Relaxed structures: NbZr3O8

In NbZr3O8 at 2.5 GPa, every Zr atom was replaced by Ti, Ge or Sn. Each began in the structure of NbZr3O8, and the atoms and the lattice relaxed at 2.5 GPa within its symmetry.

NbZr3O8 (R-3m), at 2.5 GPa, relaxed in r2SCAN+rVV10 (VASP):
{"group": "R-3m", "cell": {"a": 3.563, "c": 34.867}, "sites": [["Nb", "3a", 0, 0, 0], ["O", "6c", 0, 0, 0.0611], ["O", "6c", 0, 0, 0.1879], ["O", "6c", 0, 0, 0.3144], ["O", "6c", 0, 0, 0.4368], ["Zr", "3b", 0, 0, 0.5], ["Zr", "6c", 0, 0, 0.251]]}

NbZr3O8 (R-3m), at 2.5 GPa, relaxed in PBE (CP2K):
{"group": "R-3m", "cell": {"a": 3.588, "c": 35.122}, "sites": [["Nb", "3a", 0, 0, 0], ["O", "6c", 0, 0, 0.0611], ["O", "6c", 0, 0, 0.1879], ["O", "6c", 0, 0, 0.3142], ["O", "6c", 0, 0, 0.4369], ["Zr", "3b", 0, 0, 0.5], ["Zr", "6c", 0, 0, 0.251]]}

NbTi3O8 (R-3m), at 2.5 GPa, spin-polarized, relaxed in PBEsol (VASP):
{"group": "R-3m", "cell": {"a": 3.426, "c": 33.04}, "sites": [["Nb", "3a", 0, 0, 0], ["O", "6c", 0, 0, 0.0628], ["O", "6c", 0, 0, 0.1869], ["O", "6c", 0, 0, 0.3135], ["O", "6c", 0, 0, 0.438], ["Ti", "3b", 0, 0, 0.5], ["Ti", "6c", 0, 0, 0.2463]]}

NbGe3O8 (R-3m), at 2.5 GPa, relaxed in PBEsol (VASP):
{"group": "R-3m", "cell": {"a": 3.445, "c": 32.936}, "sites": [["Ge", "3b", 0, 0, 0.5], ["Ge", "6c", 0, 0, 0.2464], ["Nb", "3a", 0, 0, 0], ["O", "6c", 0, 0, 0.0633], ["O", "6c", 0, 0, 0.1866], ["O", "6c", 0, 0, 0.3128], ["O", "6c", 0, 0, 0.4391]]}

NbSn3O8 (R-3m), at 2.5 GPa, relaxed in PBEsol (VASP):
{"group": "R-3m", "cell": {"a": 3.534, "c": 35.896}, "sites": [["Nb", "3a", 0, 0, 0], ["O", "6c", 0, 0, 0.058], ["O", "6c", 0, 0, 0.1884], ["O", "6c", 0, 0, 0.3153], ["O", "6c", 0, 0, 0.4358], ["Sn", "3b", 0, 0, 0.5], ["Sn", "6c", 0, 0, 0.2513]]}

NbSn3O8 (R-3m), at 2.5 GPa, relaxed in r2SCAN+rVV10 (VASP):
{"group": "R-3m", "cell": {"a": 3.529, "c": 35.614}, "sites": [["Nb", "3a", 0, 0, 0], ["O", "6c", 0, 0, 0.0589], ["O", "6c", 0, 0, 0.1882], ["O", "6c", 0, 0, 0.3145], ["O", "6c", 0, 0, 0.4362], ["Sn", "3b", 0, 0, 0.5], ["Sn", "6c", 0, 0, 0.2509]]}

NbSn3O8 (R-3m), at 2.5 GPa, relaxed in PBE (CP2K):
{"group": "R-3m", "cell": {"a": 3.571, "c": 37.539}, "sites": [["Nb", "3a", 0, 0, 0], ["O", "6c", 0, 0, 0.0561], ["O", "6c", 0, 0, 0.1889], ["O", "6c", 0, 0, 0.317], ["O", "6c", 0, 0, 0.4346], ["Sn", "3b", 0, 0, 0.5], ["Sn", "6c", 0, 0, 0.252]]}
